Relaxed structures: Y5AuTe4

Films of Y5AuTe4 with (001) faces were cut to different thicknesses. Each has the bulk's composition, and bare surfaces. Indices refer to the conventional cell of the ordered crystal (I4/m). The in-plane lattice was held at the bulk's, and all atoms relaxed.

Y5AuTe4 (I4/m), relaxed in PBEsol:
{"group": "I4/m", "cell": {"a": 9.544, "c": 6.063}, "sites": [["Au", "2b", 0, 0, 0.5], ["Te", "8h", 0.0907, 0.6936, 0], ["Y", "2a", 0, 0, 0], ["Y", "8h", 0.0991, 0.719, 0.5]]}

The (001) surface of Y5AuTe4 (I4/m), 6.1 Å film, relaxed in r2SCAN:
20
Lattice="9.7195 0 0 0 9.7195 0 0 0 16.0318" pbc="T T F"
Te 5.769 1.874 6.18
Te 1.874 3.951 6.18
Te 7.846 5.769 6.18
Te 3.951 7.846 6.18
Au 0 0 6.605
Y 2.773 0.956 6.748
Y 8.764 2.773 6.748
Y 0.956 6.947 6.748
Y 6.947 8.764 6.748
Y 4.86 4.86 6.754
Y 0 0 9.278
Y 5.815 2.087 9.283
Y 2.087 3.904 9.283
Y 7.632 5.815 9.283
Y 3.904 7.632 9.283
Au 4.86 4.86 9.427
Te 2.986 0.909 9.852
Te 8.81 2.986 9.852
Te 0.909 6.734 9.852
Te 6.734 8.81 9.852

The (001) surface of Y5AuTe4 (I4/m), 6.1 Å film, relaxed in PBEsol:
20
Lattice="9.5442 0 0 0 9.5442 0 0 0 16.0318" pbc="T T F"
Te 5.697 1.849 6.155
Te 1.849 3.848 6.155
Te 7.695 5.697 6.155
Te 3.848 7.695 6.155
Au 0 0 6.579
Y 2.801 0.965 6.807
Y 8.579 2.801 6.807
Y 4.772 4.772 6.776
Y 0.965 6.743 6.807
Y 6.743 8.579 6.807
Y 5.737 1.971 9.225
Y 1.971 3.807 9.225
Y 7.573 5.737 9.225
Y 3.807 7.573 9.225
Y 0 0 9.256
Au 4.772 4.772 9.453
Te 2.923 0.925 9.877
Te 8.62 2.923 9.877
Te 0.925 6.621 9.877
Te 6.621 8.62 9.877

The (001) surface of Y5AuTe4 (I4/m), 9.1 Å film, relaxed in r2SCAN:
30
Lattice="9.7195 0 0 0 9.7195 0 0 0 19.0636" pbc="T T F"
Te 5.755 1.894 6.269
Te 1.894 3.964 6.269
Te 7.825 5.755 6.269
Te 3.964 7.825 6.269
Au 0 0 6.642
Y 2.695 0.932 6.552
Y 8.787 2.695 6.552
Y 0.932 7.024 6.552
Y 7.024 8.787 6.552
Y 4.86 4.86 6.781
Y 0 0 9.532
Te 3.004 0.875 9.532
Y 5.778 2.186 9.532
Te 8.845 3.004 9.532
Y 2.186 3.941 9.532
Au 4.86 4.86 9.532
Y 7.534 5.778 9.532
Te 0.875 6.715 9.532
Y 3.941 7.534 9.532
Te 6.715 8.845 9.532
Y 4.86 4.86 12.282
Au 0 0 12.421
Y 2.695 0.932 12.512
Y 8.787 2.695 12.512
Y 0.932 7.024 12.512
Y 7.024 8.787 12.512
Te 5.755 1.894 12.795
Te 1.894 3.964 12.795
Te 7.825 5.755 12.795
Te 3.964 7.825 12.795

The (001) surface of Y5AuTe4 (I4/m), 9.1 Å film, relaxed in PBEsol:
30
Lattice="9.5442 0 0 0 9.5442 0 0 0 19.0636" pbc="T T F"
Te 5.681 1.867 6.289
Te 1.867 3.863 6.289
Te 7.677 5.681 6.289
Te 3.863 7.677 6.289
Y 2.752 0.955 6.625
Y 8.59 2.752 6.625
Y 0.955 6.792 6.625
Y 6.792 8.59 6.625
Au 0 0 6.668
Y 4.772 4.772 6.794
Y 0 0 9.532
Te 2.942 0.852 9.532
Y 5.705 2.107 9.532
Te 8.692 2.942 9.532
Y 2.107 3.839 9.532
Au 4.772 4.772 9.532
Y 7.437 5.705 9.532
Te 0.852 6.602 9.532
Y 3.839 7.437 9.532
Te 6.602 8.692 9.532
Y 4.772 4.772 12.269
Au 0 0 12.396
Y 2.752 0.955 12.439
Y 8.59 2.752 12.439
Y 0.955 6.792 12.439
Y 6.792 8.59 12.439
Te 5.681 1.867 12.774
Te 1.867 3.863 12.774
Te 7.677 5.681 12.774
Te 3.863 7.677 12.774

The (001) surface of Y5AuTe4 (I4/m), 12.1 Å film, relaxed in r2SCAN:
40
Lattice="9.7195 0 0 0 9.7195 0 0 0 22.0954" pbc="T T F"
Te 5.756 1.89 6.212
Te 1.89 3.963 6.212
Te 7.829 5.756 6.212
Te 3.963 7.829 6.212
Y 2.701 0.933 6.577
Y 8.787 2.701 6.577
Y 0.933 7.019 6.577
Y 7.019 8.787 6.577
Au 0 0 6.716
Y 4.86 4.86 6.753
Y 5.785 2.178 9.433
Y 2.178 3.934 9.433
Y 7.541 5.785 9.433
Y 3.934 7.541 9.433
Au 4.86 4.86 9.514
Y 0 0 9.61
Te 2.989 0.878 9.564
Te 8.842 2.989 9.564
Te 0.878 6.73 9.564
Te 6.73 8.842 9.564
Te 5.738 1.87 12.531
Te 1.87 3.982 12.531
Y 4.86 4.86 12.486
Te 7.849 5.738 12.531
Te 3.982 7.849 12.531
Au 0 0 12.581
Y 2.681 0.925 12.663
Y 8.794 2.681 12.663
Y 0.925 7.038 12.663
Y 7.038 8.794 12.663
Y 0 0 15.343
Au 4.86 4.86 15.38
Y 5.792 2.159 15.519
Y 2.159 3.927 15.519
Y 7.561 5.792 15.519
Y 3.927 7.561 15.519
Te 2.97 0.897 15.884
Te 8.823 2.97 15.884
Te 0.897 6.75 15.884
Te 6.75 8.823 15.884

The (001) surface of Y5AuTe4 (I4/m), 12.1 Å film, relaxed in PBEsol:
40
Lattice="9.5442 0 0 0 9.5442 0 0 0 22.0954" pbc="T T F"
Te 5.68 1.852 6.233
Te 1.852 3.864 6.233
Te 7.692 5.68 6.233
Te 3.864 7.692 6.233
Y 2.744 0.96 6.69
Y 8.584 2.744 6.69
Y 0.96 6.8 6.69
Y 6.8 8.584 6.69
Au 0 0 6.761
Y 4.772 4.772 6.781
Y 5.708 2.091 9.411
Y 2.091 3.837 9.411
Y 7.453 5.708 9.411
Y 3.837 7.453 9.411
Au 4.772 4.772 9.544
Y 0 0 9.629
Te 2.928 0.864 9.63
Te 8.68 2.928 9.63
Te 0.864 6.616 9.63
Te 6.616 8.68 9.63
Te 5.636 1.844 12.465
Te 1.844 3.908 12.465
Y 4.772 4.772 12.466
Te 7.7 5.636 12.465
Te 3.908 7.7 12.465
Au 0 0 12.552
Y 2.681 0.936 12.684
Y 8.609 2.681 12.684
Y 0.936 6.863 12.684
Y 6.863 8.609 12.684
Y 0 0 15.315
Au 4.772 4.772 15.334
Y 5.732 2.028 15.405
Y 2.028 3.812 15.405
Y 7.516 5.732 15.405
Y 3.812 7.516 15.405
Te 2.92 0.908 15.863
Te 8.636 2.92 15.863
Te 0.908 6.624 15.863
Te 6.624 8.636 15.863
